Relaxed structures: Ga5PAs3Sb

In Ga5PAs3Sb, one As atom in 12 (site 1 of 3) was replaced by Si, Te or Bi. All runs used one cell of 40 atoms, in which the atoms and the lattice relaxed.

Ga5PAs3Sb (R3m), relaxed in r2SCAN:
{"group": "R3m", "cell": {"a": 4.046, "c": 49.55}, "sites": [["As", "3a", 0, 0, 0.1489], ["As", "3a", 0, 0, 0.5479], ["As", "3a", 0, 0, 0.7498], ["Ga", "3a", 0, 0, 0.0046], ["Ga", "3a", 0, 0, 0.1984], ["Ga", "3a", 0, 0, 0.4002], ["Ga", "3a", 0, 0, 0.5972], ["Ga", "3a", 0, 0, 0.7993], ["P", "3a", 0, 0, 0.3525], ["Sb", "3a", 0, 0, 0.9512]]}

Ga5PAs3Sb (R3m), relaxed in r2SCAN+rVV10:
{"group": "R3m", "cell": {"a": 4.03, "c": 49.369}, "sites": [["As", "3a", 0, 0, 0.2502], ["As", "3a", 0, 0, 0.4521], ["As", "3a", 0, 0, 0.8511], ["Ga", "3a", 0, 0, 0.2007], ["Ga", "3a", 0, 0, 0.4029], ["Ga", "3a", 0, 0, 0.5997], ["Ga", "3a", 0, 0, 0.8016], ["Ga", "3a", 0, 0, 0.9954], ["P", "3a", 0, 0, 0.6475], ["Sb", "3a", 0, 0, 0.0488]]}

Si substituting for As (site 1 of 3) in Ga5PAs3Sb (R3m), 1 in 12, spin-polarized, relaxed in r2SCAN:
{"group": "R3m", "cell": {"a": 8.051, "c": 49.8}, "sites": [["As", "3a", 0, 0, 0.3509], ["As", "3a", 0, 0, 0.7502], ["As", "9b", 0.0017, 0.5008, 0.351], ["As", "9b", 0.1668, 0.3337, 0.0832], ["As", "9b", 0.168, 0.336, 0.286], ["Ga", "3a", 0, 0, 0.0993], ["Ga", "3a", 0, 0, 0.3015], ["Ga", "3a", 0, 0, 0.4952], ["Ga", "3a", 0, 0, 0.7009], ["Ga", "3a", 0, 0, 0.9052], ["Ga", "9b", 0.0004, 0.5002, 0.0996], ["Ga", "9b", 0.0009, 0.5004, 0.7004], ["Ga", "9b", 0.0015, 0.5007, 0.9042], ["Ga", "9b", 0.1671, 0.3342, 0.8283], ["Ga", "9b", 0.1718, 0.3437, 0.6348], ["P", "3a", 0, 0, 0.1469], ["P", "9b", 0.0003, 0.5002, 0.1472], ["Sb", "3a", 0, 0, 0.5487], ["Sb", "9b", 0.002, 0.501, 0.5483], ["Si", "3a", 0, 0, 0.9524]]}

Si substituting for As (site 1 of 3) in Ga5PAs3Sb (R3m), 1 in 12, spin-polarized, relaxed in PBEsol:
{"group": "R3m", "cell": {"a": 8.032, "c": 49.699}, "sites": [["As", "3a", 0, 0, 0.3509], ["As", "3a", 0, 0, 0.7503], ["As", "9b", 0.0018, 0.5009, 0.351], ["As", "9b", 0.1669, 0.3337, 0.0832], ["As", "9b", 0.1681, 0.3363, 0.2861], ["Ga", "3a", 0, 0, 0.0993], ["Ga", "3a", 0, 0, 0.3015], ["Ga", "3a", 0, 0, 0.4952], ["Ga", "3a", 0, 0, 0.701], ["Ga", "3a", 0, 0, 0.9052], ["Ga", "9b", 0.0005, 0.5003, 0.0996], ["Ga", "9b", 0.0009, 0.5004, 0.7004], ["Ga", "9b", 0.0018, 0.5009, 0.9042], ["Ga", "9b", 0.1671, 0.3342, 0.8282], ["Ga", "9b", 0.1718, 0.3436, 0.6348], ["P", "3a", 0, 0, 0.1469], ["P", "9b", 0.0004, 0.5002, 0.1473], ["Sb", "3a", 0, 0, 0.5486], ["Sb", "9b", 0.0023, 0.5012, 0.5481], ["Si", "3a", 0, 0, 0.9525]]}

Si substituting for As (site 1 of 3) in Ga5PAs3Sb (R3m), 1 in 12, spin-polarized, relaxed in r2SCAN+rVV10:
{"group": "R3m", "cell": {"a": 8.021, "c": 49.631}, "sites": [["As", "3a", 0, 0, 0.1491], ["As", "3a", 0, 0, 0.7497], ["As", "9b", 0.0004, 0.5002, 0.7502], ["As", "9b", 0.0028, 0.5014, 0.5472], ["As", "9b", 0.1676, 0.3351, 0.4823], ["Ga", "3a", 0, 0, 0.0048], ["Ga", "3a", 0, 0, 0.1985], ["Ga", "3a", 0, 0, 0.4008], ["Ga", "3a", 0, 0, 0.5947], ["Ga", "3a", 0, 0, 0.7991], ["Ga", "9b", 0.0009, 0.5005, 0.0051], ["Ga", "9b", 0.0102, 0.5051, 0.1985], ["Ga", "9b", 0.1669, 0.3338, 0.7338], ["Ga", "9b", 0.1671, 0.3342, 0.1329], ["Ga", "9b", 0.1674, 0.3349, 0.9291], ["P", "3a", 0, 0, 0.3531], ["P", "9b", 0.1668, 0.3337, 0.6861], ["Sb", "3a", 0, 0, 0.9514], ["Sb", "9b", 0.1677, 0.3354, 0.2852], ["Si", "3a", 0, 0, 0.5475]]}

Te substituting for As (site 1 of 3) in Ga5PAs3Sb (R3m), 1 in 12, relaxed in r2SCAN:
{"group": "R3m", "cell": {"a": 8.171, "c": 49.689}, "sites": [["As", "3a", 0, 0, 0.249], ["As", "3a", 0, 0, 0.6483], ["As", "9b", 0.0004, 0.5002, 0.2496], ["As", "9b", 0.1672, 0.3345, 0.9809], ["As", "9b", 0.168, 0.336, 0.3813], ["Ga", "3a", 0, 0, 0.1027], ["Ga", "3a", 0, 0, 0.2982], ["Ga", "3a", 0, 0, 0.5055], ["Ga", "3a", 0, 0, 0.6975], ["Ga", "3a", 0, 0, 0.9007], ["Ga", "9b", 0.0018, 0.5009, 0.299], ["Ga", "9b", 0.0019, 0.5009, 0.5058], ["Ga", "9b", 0.0031, 0.5016, 0.0974], ["Ga", "9b", 0.167, 0.334, 0.2335], ["Ga", "9b", 0.1791, 0.3583, 0.0299], ["P", "3a", 0, 0, 0.8531], ["P", "9b", 0.1669, 0.3338, 0.1857], ["Sb", "3a", 0, 0, 0.4517], ["Sb", "9b", 0.008, 0.504, 0.452], ["Te", "3a", 0, 0, 0.0485]]}

Te substituting for As (site 1 of 3) in Ga5PAs3Sb (R3m), 1 in 12, relaxed in PBEsol:
{"group": "R3m", "cell": {"a": 8.151, "c": 49.57}, "sites": [["As", "3a", 0, 0, 0.3517], ["As", "3a", 0, 0, 0.7511], ["As", "9b", 0.0009, 0.5004, 0.3525], ["As", "9b", 0.003, 0.5015, 0.952], ["As", "9b", 0.1669, 0.3337, 0.0839], ["Ga", "3a", 0, 0, 0.0994], ["Ga", "3a", 0, 0, 0.3025], ["Ga", "3a", 0, 0, 0.4944], ["Ga", "3a", 0, 0, 0.7018], ["Ga", "3a", 0, 0, 0.8972], ["Ga", "9b", 0.0006, 0.5003, 0.0999], ["Ga", "9b", 0.0245, 0.5123, 0.3034], ["Ga", "9b", 0.1675, 0.3351, 0.0344], ["Ga", "9b", 0.1676, 0.3352, 0.8275], ["Ga", "9b", 0.1684, 0.3368, 0.2359], ["P", "3a", 0, 0, 0.147], ["P", "9b", 0.0003, 0.5002, 0.1477], ["Sb", "3a", 0, 0, 0.5481], ["Sb", "9b", 0.1709, 0.3418, 0.8812], ["Te", "3a", 0, 0, 0.9514]]}

Te substituting for As (site 1 of 3) in Ga5PAs3Sb (R3m), 1 in 12, relaxed in r2SCAN+rVV10:
{"group": "R3m", "cell": {"a": 8.138, "c": 49.493}, "sites": [["As", "3a", 0, 0, 0.3517], ["As", "3a", 0, 0, 0.7511], ["As", "9b", 0.0011, 0.5005, 0.3524], ["As", "9b", 0.0028, 0.5014, 0.9521], ["As", "9b", 0.1669, 0.3338, 0.0838], ["Ga", "3a", 0, 0, 0.0993], ["Ga", "3a", 0, 0, 0.3024], ["Ga", "3a", 0, 0, 0.4945], ["Ga", "3a", 0, 0, 0.7018], ["Ga", "3a", 0, 0, 0.8973], ["Ga", "9b", 0.0007, 0.5004, 0.0999], ["Ga", "9b", 0.0251, 0.5126, 0.3034], ["Ga", "9b", 0.1676, 0.3351, 0.0344], ["Ga", "9b", 0.1676, 0.3353, 0.8275], ["Ga", "9b", 0.1682, 0.3365, 0.236], ["P", "3a", 0, 0, 0.1469], ["P", "9b", 0.0005, 0.5003, 0.1477], ["Sb", "3a", 0, 0, 0.5482], ["Sb", "9b", 0.1707, 0.3415, 0.8813], ["Te", "3a", 0, 0, 0.9515]]}

Bi substituting for As (site 1 of 3) in Ga5PAs3Sb (R3m), 1 in 12, relaxed in r2SCAN:
{"group": "R3m", "cell": {"a": 8.14, "c": 49.825}, "sites": [["As", "3a", 0, 0, 0.3512], ["As", "3a", 0, 0, 0.7515], ["As", "9b", 0.0036, 0.5018, 0.3521], ["As", "9b", 0.1667, 0.3333, 0.2857], ["As", "9b", 0.1672, 0.3344, 0.0835], ["Bi", "3a", 0, 0, 0.9508], ["Ga", "3a", 0, 0, 0.0989], ["Ga", "3a", 0, 0, 0.302], ["Ga", "3a", 0, 0, 0.4955], ["Ga", "3a", 0, 0, 0.7025], ["Ga", "3a", 0, 0, 0.8975], ["Ga", "9b", 0.0013, 0.5007, 0.1001], ["Ga", "9b", 0.0164, 0.5082, 0.3029], ["Ga", "9b", 0.167, 0.334, 0.0341], ["Ga", "9b", 0.1674, 0.3348, 0.2364], ["Ga", "9b", 0.1685, 0.337, 0.828], ["P", "3a", 0, 0, 0.1462], ["P", "9b", 0.0007, 0.5004, 0.1477], ["Sb", "3a", 0, 0, 0.549], ["Sb", "9b", 0.1705, 0.341, 0.8812]]}

Bi substituting for As (site 1 of 3) in Ga5PAs3Sb (R3m), 1 in 12, relaxed in PBEsol:
{"group": "R3m", "cell": {"a": 8.126, "c": 49.703}, "sites": [["As", "3a", 0, 0, 0.1486], ["As", "3a", 0, 0, 0.7483], ["As", "9b", 0.0012, 0.5006, 0.7497], ["As", "9b", 0.1667, 0.3335, 0.8809], ["As", "9b", 0.1685, 0.3369, 0.481], ["Bi", "3a", 0, 0, 0.5493], ["Ga", "3a", 0, 0, 0.005], ["Ga", "3a", 0, 0, 0.1979], ["Ga", "3a", 0, 0, 0.4011], ["Ga", "3a", 0, 0, 0.6027], ["Ga", "3a", 0, 0, 0.7973], ["Ga", "9b", 0.0007, 0.5004, 0.7991], ["Ga", "9b", 0.0018, 0.5009, 0.5968], ["Ga", "9b", 0.0037, 0.5019, 0.0058], ["Ga", "9b", 0.1674, 0.3347, 0.7332], ["Ga", "9b", 0.1749, 0.3497, 0.5303], ["P", "3a", 0, 0, 0.3538], ["P", "9b", 0.167, 0.334, 0.6855], ["Sb", "3a", 0, 0, 0.9514], ["Sb", "9b", 0.0087, 0.5043, 0.9525]]}

Bi substituting for As (site 1 of 3) in Ga5PAs3Sb (R3m), 1 in 12, relaxed in r2SCAN+rVV10:
{"group": "R3m", "cell": {"a": 8.108, "c": 49.629}, "sites": [["As", "3a", 0, 0, 0.2484], ["As", "3a", 0, 0, 0.6488], ["As", "9b", 0.0011, 0.5006, 0.2499], ["As", "9b", 0.1667, 0.3334, 0.3809], ["As", "9b", 0.1685, 0.3369, 0.9812], ["Bi", "3a", 0, 0, 0.0493], ["Ga", "3a", 0, 0, 0.1026], ["Ga", "3a", 0, 0, 0.2975], ["Ga", "3a", 0, 0, 0.5044], ["Ga", "3a", 0, 0, 0.698], ["Ga", "3a", 0, 0, 0.9012], ["Ga", "9b", 0.0007, 0.5003, 0.2993], ["Ga", "9b", 0.0015, 0.5007, 0.0969], ["Ga", "9b", 0.0038, 0.5019, 0.5053], ["Ga", "9b", 0.1674, 0.3347, 0.2333], ["Ga", "9b", 0.1748, 0.3496, 0.0304], ["P", "3a", 0, 0, 0.8539], ["P", "9b", 0.167, 0.3341, 0.1856], ["Sb", "3a", 0, 0, 0.451], ["Sb", "9b", 0.008, 0.504, 0.4522]]}
